Relaxed structures: TaVO5

In TaVO5, every O atom was replaced by S or Se. Each began in the structure of TaVO5, and the atoms and the lattice relaxed within its symmetry.

TaVSe5 (Pm), unstable to distortion according to a learned potential, relaxed in LDA (VASP):
{"group": "Pm", "cell": {"a": 6.259, "b": 3.701, "c": 7.494, "beta": 99.22}, "sites": [["Se", "1a", 0.2607, 0, 0.0928], ["Se", "1a", 0.5085, 0, 0.4955], ["Se", "1a", 0.7534, 0, 0.9241], ["Se", "1b", 0.1195, 0.5, 0.6989], ["Se", "1b", 0.8543, 0.5, 0.2874], ["Ta", "1a", 0.3742, 0, 0.7873], ["V", "1a", 0.6294, 0, 0.2139]]}
